Relaxed structures: SrMg6Sn2

In SrMg6Sn2, one Sn atom in 8 was replaced by Sb or Bi. All runs used one cell of 36 atoms, in which the atoms and the lattice relaxed.

SrMg6Sn2 (P4/mmm), relaxed in r2SCAN:
{"group": "P4/mmm", "cell": {"a": 4.64, "c": 10.771}, "sites": [["Mg", "1b", 0, 0, 0.5], ["Mg", "1d", 0.5, 0.5, 0.5], ["Mg", "4i", 0, 0.5, 0.2987], ["Sn", "2h", 0.5, 0.5, 0.1368], ["Sr", "1a", 0, 0, 0]]}

SrMg6Sn2 (P4/mmm), relaxed in PBEsol:
{"group": "P4/mmm", "cell": {"a": 4.593, "c": 10.815}, "sites": [["Mg", "1b", 0, 0, 0.5], ["Mg", "1d", 0.5, 0.5, 0.5], ["Mg", "4i", 0, 0.5, 0.298], ["Sn", "2h", 0.5, 0.5, 0.1342], ["Sr", "1a", 0, 0, 0]]}

SrMg6Sn2 (P4/mmm), relaxed in HSE06:
{"group": "P4/mmm", "cell": {"a": 4.652, "c": 10.791}, "sites": [["Mg", "1b", 0, 0, 0.5], ["Mg", "1d", 0.5, 0.5, 0.5], ["Mg", "4i", 0, 0.5, 0.2972], ["Sn", "2h", 0.5, 0.5, 0.1361], ["Sr", "1a", 0, 0, 0]]}

SrMg6Sn2 (P4/mmm), relaxed in HISS:
{"group": "P4/mmm", "cell": {"a": 4.656, "c": 10.777}, "sites": [["Mg", "1b", 0, 0, 0.5], ["Mg", "1d", 0.5, 0.5, 0.5], ["Mg", "4i", 0, 0.5, 0.2957], ["Sn", "2h", 0.5, 0.5, 0.1358], ["Sr", "1a", 0, 0, 0]]}

Sb substituting for Sn in SrMg6Sn2 (P4/mmm), 1 in 8, relaxed in r2SCAN:
{"group": "I4mm", "cell": {"a": 9.255, "c": 21.689}, "sites": [["Mg", "2a", 0, 0, 0.0004], ["Mg", "2a", 0, 0, 0.5008], ["Mg", "4b", 0, 0.5, 0.0005], ["Mg", "8c", 0.2486, 0.2486, 0.5], ["Mg", "8d", 0, 0.2495, 0.6013], ["Mg", "8d", 0, 0.2495, 0.8994], ["Mg", "8d", 0, 0.2504, 0.4006], ["Mg", "8d", 0, 0.2526, 0.0999], ["Sb", "2a", 0, 0, 0.3171], ["Sn", "2a", 0, 0, 0.177], ["Sn", "2a", 0, 0, 0.6823], ["Sn", "2a", 0, 0, 0.8186], ["Sn", "4b", 0, 0.5, 0.182], ["Sn", "4b", 0, 0.5, 0.3187], ["Sr", "8c", 0.2499, 0.2499, 0.7492]]}

Sb substituting for Sn in SrMg6Sn2 (P4/mmm), 1 in 8, relaxed in PBEsol:
{"group": "I4mm", "cell": {"a": 9.159, "c": 21.785}, "sites": [["Mg", "2a", 0, 0, 0.0003], ["Mg", "2a", 0, 0, 0.5005], ["Mg", "4b", 0, 0.5, 0.0005], ["Mg", "8c", 0.2487, 0.2487, 0.5], ["Mg", "8d", 0, 0.2498, 0.6016], ["Mg", "8d", 0, 0.2499, 0.899], ["Mg", "8d", 0, 0.2503, 0.4001], ["Mg", "8d", 0, 0.2526, 0.1003], ["Sb", "2a", 0, 0, 0.3154], ["Sn", "2a", 0, 0, 0.1788], ["Sn", "2a", 0, 0, 0.6836], ["Sn", "2a", 0, 0, 0.8171], ["Sn", "4b", 0, 0.5, 0.1835], ["Sn", "4b", 0, 0.5, 0.3172], ["Sr", "8c", 0.2497, 0.2497, 0.2495]]}

Sb substituting for Sn in SrMg6Sn2 (P4/mmm), 1 in 8, relaxed in HSE06:
{"group": "I4mm", "cell": {"a": 9.282, "c": 21.705}, "sites": [["Mg", "2a", 0, 0, 0.0003], ["Mg", "2a", 0, 0, 0.5007], ["Mg", "4b", 0, 0.5, 0.0005], ["Mg", "8c", 0.2481, 0.2481, 0.5], ["Mg", "8d", 0, 0.2492, 0.6021], ["Mg", "8d", 0, 0.2493, 0.8989], ["Mg", "8d", 0, 0.2497, 0.3998], ["Mg", "8d", 0, 0.2528, 0.1004], ["Sb", "2a", 0, 0, 0.316], ["Sn", "2a", 0, 0, 0.1769], ["Sn", "2a", 0, 0, 0.6829], ["Sn", "2a", 0, 0, 0.8185], ["Sn", "4b", 0, 0.5, 0.1824], ["Sn", "4b", 0, 0.5, 0.3187], ["Sr", "8c", 0.2499, 0.2499, 0.7491]]}

Sb substituting for Sn in SrMg6Sn2 (P4/mmm), 1 in 8, relaxed in HISS:
{"group": "I4mm", "cell": {"a": 9.288, "c": 21.68}, "sites": [["Mg", "2a", 0, 0, 0.0003], ["Mg", "2a", 0, 0, 0.5007], ["Mg", "4b", 0, 0.5, 0.0005], ["Mg", "8c", 0.2481, 0.2481, 0.5], ["Mg", "8d", 0, 0.2492, 0.6028], ["Mg", "8d", 0, 0.2493, 0.8982], ["Mg", "8d", 0, 0.2499, 0.3992], ["Mg", "8d", 0, 0.2528, 0.1012], ["Sb", "2a", 0, 0, 0.3159], ["Sn", "2a", 0, 0, 0.1772], ["Sn", "2a", 0, 0, 0.683], ["Sn", "2a", 0, 0, 0.8183], ["Sn", "4b", 0, 0.5, 0.1825], ["Sn", "4b", 0, 0.5, 0.3185], ["Sr", "8c", 0.2497, 0.2497, 0.7491]]}

Bi substituting for Sn in SrMg6Sn2 (P4/mmm), 1 in 8, relaxed in r2SCAN:
{"group": "I4mm", "cell": {"a": 9.268, "c": 21.76}, "sites": [["Bi", "2a", 0, 0, 0.3171], ["Mg", "2a", 0, 0, 0.0006], ["Mg", "2a", 0, 0, 0.5004], ["Mg", "4b", 0, 0.5, 0.0008], ["Mg", "8c", 0.2494, 0.2494, 0.5003], ["Mg", "8d", 0, 0.2493, 0.8994], ["Mg", "8d", 0, 0.2495, 0.601], ["Mg", "8d", 0, 0.2534, 0.0998], ["Mg", "8d", 0, 0.2535, 0.4019], ["Sn", "2a", 0, 0, 0.1751], ["Sn", "2a", 0, 0, 0.6819], ["Sn", "2a", 0, 0, 0.8184], ["Sn", "4b", 0, 0.5, 0.1821], ["Sn", "4b", 0, 0.5, 0.3186], ["Sr", "8c", 0.2485, 0.2485, 0.7484]]}

Bi substituting for Sn in SrMg6Sn2 (P4/mmm), 1 in 8, relaxed in PBEsol:
{"group": "I4mm", "cell": {"a": 9.172, "c": 21.863}, "sites": [["Bi", "2a", 0, 0, 0.3158], ["Mg", "2a", 0, 0, 0.0003], ["Mg", "2a", 0, 0, 0.5002], ["Mg", "4b", 0, 0.5, 0.001], ["Mg", "8c", 0.2495, 0.2495, 0.5003], ["Mg", "8d", 0, 0.2497, 0.899], ["Mg", "8d", 0, 0.2497, 0.6013], ["Mg", "8d", 0, 0.2532, 0.1002], ["Mg", "8d", 0, 0.2538, 0.4016], ["Sn", "2a", 0, 0, 0.1771], ["Sn", "2a", 0, 0, 0.6833], ["Sn", "2a", 0, 0, 0.817], ["Sn", "4b", 0, 0.5, 0.1836], ["Sn", "4b", 0, 0.5, 0.317], ["Sr", "8c", 0.2488, 0.2488, 0.7485]]}

Bi substituting for Sn in SrMg6Sn2 (P4/mmm), 1 in 8, relaxed in HSE06:
{"group": "I4mm", "cell": {"a": 9.296, "c": 21.773}, "sites": [["Bi", "2a", 0, 0, 0.3161], ["Mg", "2a", 0, 0, 0.0005], ["Mg", "2a", 0, 0, 0.5004], ["Mg", "4b", 0, 0.5, 0.0009], ["Mg", "8c", 0.2489, 0.2489, 0.5002], ["Mg", "8d", 0, 0.2491, 0.8989], ["Mg", "8d", 0, 0.2493, 0.6018], ["Mg", "8d", 0, 0.2529, 0.4013], ["Mg", "8d", 0, 0.2538, 0.1003], ["Sn", "2a", 0, 0, 0.1749], ["Sn", "2a", 0, 0, 0.6824], ["Sn", "2a", 0, 0, 0.8183], ["Sn", "4b", 0, 0.5, 0.1826], ["Sn", "4b", 0, 0.5, 0.3186], ["Sr", "8c", 0.2485, 0.2485, 0.7484]]}

Bi substituting for Sn in SrMg6Sn2 (P4/mmm), 1 in 8, relaxed in HISS:
{"group": "I4mm", "cell": {"a": 9.307, "c": 21.72}, "sites": [["Bi", "2a", 0, 0, 0.316], ["Mg", "2a", 0, 0, 0.0006], ["Mg", "2a", 0, 0, 0.5003], ["Mg", "4b", 0, 0.5, 0.0009], ["Mg", "8c", 0.2488, 0.2488, 0.5002], ["Mg", "8d", 0, 0.249, 0.8982], ["Mg", "8d", 0, 0.2492, 0.6024], ["Mg", "8d", 0, 0.253, 0.4006], ["Mg", "8d", 0, 0.2538, 0.1009], ["Sn", "2a", 0, 0, 0.1747], ["Sn", "2a", 0, 0, 0.6826], ["Sn", "2a", 0, 0, 0.8182], ["Sn", "4b", 0, 0.5, 0.1826], ["Sn", "4b", 0, 0.5, 0.3186], ["Sr", "8c", 0.2484, 0.2484, 0.7484]]}
